Relaxed structures: SrGa4

In SrGa4, every Ga atom was replaced by Al, Ge or Cd. Each began in the structure of SrGa4, and the atoms and the lattice relaxed within its symmetry.

SrGa4 (I4/mmm), relaxed in WC (SIESTA):
{"group": "I4/mmm", "cell": {"a": 4.417, "c": 10.683}, "sites": [["Ga", "4d", 0, 0.5, 0.25], ["Ga", "4e", 0, 0, 0.3827], ["Sr", "2a", 0, 0, 0]]}

SrAl4 (I4/mmm), relaxed in WC (SIESTA):
{"group": "I4/mmm", "cell": {"a": 4.411, "c": 11.237}, "sites": [["Al", "4d", 0, 0.5, 0.25], ["Al", "4e", 0, 0, 0.3847], ["Sr", "2a", 0, 0, 0]]}

SrGe4 (I4/mmm), relaxed in r2SCAN (our DFT code):
{"group": "I4/mmm", "cell": {"a": 4.922, "c": 9.341}, "sites": [["Ge", "4d", 0, 0.5, 0.25], ["Ge", "4e", 0, 0, 0.3591], ["Sr", "2a", 0, 0, 0]]}

SrGe4 (I4/mmm), relaxed in WC (SIESTA):
{"group": "I4/mmm", "cell": {"a": 4.929, "c": 9.386}, "sites": [["Ge", "4d", 0, 0.5, 0.25], ["Ge", "4e", 0, 0, 0.3602], ["Sr", "2a", 0, 0, 0]]}

SrCd4 (I4/mmm), relaxed in WC (SIESTA):
{"group": "I4/mmm", "cell": {"a": 4.495, "c": 12.748}, "sites": [["Cd", "4d", 0, 0.5, 0.25], ["Cd", "4e", 0, 0, 0.3916], ["Sr", "2a", 0, 0, 0]]}

SrAl4 (I4/mmm), held on the lattice of SrGa4, relaxed in WC (SIESTA):
{"group": "I4/mmm", "cell": {"a": 4.416, "c": 10.684}, "sites": [["Al", "4d", 0, 0.5, 0.25], ["Al", "4e", 0, 0, 0.3833], ["Sr", "2a", 0, 0, 0]]}
